Relaxed structures: NaYF4

Films of NaYF4 with (11-20) faces were cut to different thicknesses. Each has the bulk's composition, and bare surfaces. Indices refer to the conventional cell of the ordered crystal (R-3m). The in-plane lattice was held at the bulk's, and all atoms relaxed.

NaYF4 (R-3m), relaxed in PBE (VASP):
{"group": "R-3m", "cell": {"a": 3.951, "c": 19.141}, "sites": [["F", "6c", 0, 0, 0.1394], ["F", "6c", 0, 0, 0.3874], ["Na", "3a", 0, 0, 0], ["Y", "3b", 0, 0, 0.5]]}

The (11-20) surface of NaYF4 (R-3m), 3.9 Å film, relaxed in PBE (VASP):
12
Lattice="6.7759 -0.0059 0 -2.2986 6.4464 0 0 0 14.971" pbc="T T F"
F 2.837 1.977 6.211
F 1.64 4.464 6.211
F 5.324 0.83 6.709
F -0.846 5.611 6.709
Na -1.149 3.223 6.787
Y 3.388 -0.003 7.032
Y 2.239 3.22 7.939
Na 0 0 8.184
F 0.303 2.387 8.262
F 4.174 4.053 8.262
F 2.789 1.241 8.759
F 1.688 5.2 8.759

The (11-20) surface of NaYF4 (R-3m), 5.9 Å film, relaxed in PBE (VASP):
18
Lattice="6.7759 -0.0059 0 -2.2986 6.4464 0 0 0 16.9419" pbc="T T F"
F 5.202 0.751 5.821
F -0.725 5.689 5.821
Y 3.388 -0.003 6.562
Na -1.149 3.223 6.602
F 3.142 2.187 6.751
F 1.335 4.253 6.751
Na 0 0 8.471
F 2.185 0.393 8.471
F 0.174 2.366 8.471
Y 2.239 3.22 8.471
F 4.304 4.074 8.471
F 2.292 6.047 8.471
F 3.142 2.187 10.191
F 1.335 4.253 10.191
Na -1.149 3.223 10.34
Y 3.388 -0.003 10.38
F 5.202 0.751 11.121
F -0.725 5.689 11.121

The (11-20) surface of NaYF4 (R-3m), 7.9 Å film, relaxed in PBE (VASP) (doubtful):
24
Lattice="6.7759 -0.0059 0 -2.2986 6.4464 0 0 0 18.9129" pbc="T T F"
F 5.346 0.761 6.388
F -0.868 5.68 6.388
F 3.007 2.146 6.454
F 1.47 4.295 6.454
Na -1.149 3.223 6.67
Y 3.388 -0.003 6.754
Na 0 0 8.251
F 0.213 2.456 8.312
Y 2.239 3.22 8.262
F 4.264 3.984 8.312
F 2.411 0.817 8.592
F 2.067 5.624 8.592
F 3.216 2.401 10.321
F 1.261 4.04 10.321
F 5.413 0.761 10.601
F -0.936 5.679 10.601
Y 3.388 -0.003 10.651
Na -1.149 3.223 10.662
Na 0 0 12.243
Y 2.239 3.22 12.159
F 2.62 1.071 12.459
F 0.281 2.457 12.525
F 4.196 3.984 12.525
F 1.858 5.369 12.459
